LiSrCuCl5F (P1)

This crystal was derived from LiSrCuF6 (P312) by replacing 83.3% of the F by Cl in an ordered pattern.

How was it computed?
Our DFT code relaxed the cell in r2SCAN, with our DFT code's soft PAW datasets, plane waves to 500 eV, Gaussian smearing of 0.1 eV. A copy was also relaxed with the hybrid HSE06 (our DFT code) and PBEsol (our DFT code).

Computing times, on virtual CPUs of a shared AMD EPYC server
Method | k-points | One run
r2SCAN (our DFT code) | 8×8×7 | 3.7 min on 4 CPUs
PBEsol (our DFT code) | 8×8×7 | 6.1 min on 2 CPUs
TM (VASP) | 8×8×7 | not given
HSE06 (our DFT code) | 3×3×3 | 97 s on 2 CPUs
HISS (our DFT code) | 3×3×3 | 2.9 min on 2 CPUs
PBEsol+DMFT (w2dynamics) | 6×6×6 | not given
One run is the wall time to compute the 9-atom cell from scratch, at fixed geometry with those k-points, plus any analysis of its bands, orbitals and charges, which differs between methods. Semilocal runs correct the energies, forces and stresses of HSE06 (our DFT code) and HISS (our DFT code) for a coarse k-mesh, and a single run's time leaves them out. DMFT's k-points and times are for primitive cells, which can have fewer atoms, and one run covers its bands and all the iterations of its loop.

The HSE06 k-mesh is coarse, which can put its gap about 0.05 eV off. Bulk LiSrCuCl5F was computed with parallel spins. At its relaxed geometry under PBEsol, the lower of two antiparallel starts ends within 15 meV per magnetic atom, so the true order is left open.

What does the calculation predict?
Property | r2SCAN | HSE06 | PBEsol
Band gap (eV) | 0.59 | 1.38 | 0.14
Formation energy (eV/atom) | −1.814 | −1.647 | −1.594
Spin moment per atom (μB) | 0.22 | 0.22 | 0.22
Volume per atom (Å³) | 21.40 | 21.77 | 20.76

In r2SCAN the valence edge is mainly Cl p; the conduction edge is mainly Cl p and Cu d. The hybrid HISS in our DFT code disagrees on the band gap, giving 1.74 eV. Dynamical mean-field theory (PBEsol+DMFT in w2dynamics; U = 9.4 eV and J = 0.98 eV on Cu d; a static U of 4 eV on Cl p and 12 eV on F p) describes the paramagnet at 600 K. Such results depend on U and J, and some true Mott insulators stay metals. The paramagnet is a bad metal, in which d electrons of Cu scatter too strongly to form quasiparticles, so it has no mass enhancement. It has unscreened d moments of up to 0.7 μB.

What is known of its stability?
At 0 K, r2SCAN finds no imaginary vibration at the zone centre. Its r2SCAN energy of mixing from LiSrCuF6 and LiSrCuCl6 in the P312 structure is −5 meV/atom.

Where are the atoms?
Triclinic, P1 (No. 1), with a = 5.943 Å, b = 5.952 Å, c = 6.089 Å, α = 92.0°, β = 95.5°, γ = 115.6°
Li (0.025, 0.995, 0.018)
Cl (0.623, 0.964, 0.795), (0.997, 0.654, 0.764), (0.340, 0.343, 0.813), (0.095, 0.387, 0.247), (0.692, 0.760, 0.263)
F (0.296, 0.949, 0.170)
Cu (0.334, 0.679, 0.003)
Sr (0.598, 0.269, 0.426)